Relaxed structures: AuCuNiSn

A uniaxial stress strained AuCuNiSn along [001]. Positive strain is tensile. Indices refer to the conventional cell of the ordered crystal (Pmn21). The atoms and the rest of the lattice relaxed, so that the only stress is the imposed one.

AuCuNiSn (Pmn21), -0.5% uniaxial strain along [001], relaxed in PBE (VASP):
{"group": "Pmn2_1", "cell": {"a": 4.445, "b": 4.76, "c": 5.876}, "sites": [["Au", "2a", 0, 0.6892, 0.4983], ["Cu", "2a", 0, 0.1679, 0.7481], ["Ni", "2a", 0, 0.1751, 0.253], ["Sn", "2a", 0, 0.6973, 0.0006]]}

AuCuNiSn (Pmn21), +0.5% uniaxial strain along [001], relaxed in PBE (VASP):
{"group": "Pmn2_1", "cell": {"a": 4.431, "b": 4.736, "c": 5.935}, "sites": [["Au", "2a", 0, 0.6896, 0.4985], ["Cu", "2a", 0, 0.1691, 0.748], ["Ni", "2a", 0, 0.1758, 0.2529], ["Sn", "2a", 0, 0.6991, 0.0006]]}

AuCuNiSn (Pmn21), +1% uniaxial strain along [001], relaxed in PBE (VASP):
{"group": "Pmn2_1", "cell": {"a": 4.426, "b": 4.723, "c": 5.964}, "sites": [["Au", "2a", 0, 0.6899, 0.4986], ["Cu", "2a", 0, 0.1701, 0.7481], ["Ni", "2a", 0, 0.1764, 0.2527], ["Sn", "2a", 0, 0.7001, 0.0006]]}

AuCuNiSn (Pmn21), +1% uniaxial strain along [001], other dimensions held, relaxed in PBE (VASP):
{"group": "Pmn2_1", "cell": {"a": 4.438, "b": 4.748, "c": 5.964}, "sites": [["Au", "2a", 0, 0.6898, 0.4983], ["Cu", "2a", 0, 0.1685, 0.748], ["Ni", "2a", 0, 0.1756, 0.253], ["Sn", "2a", 0, 0.6992, 0.0006]]}
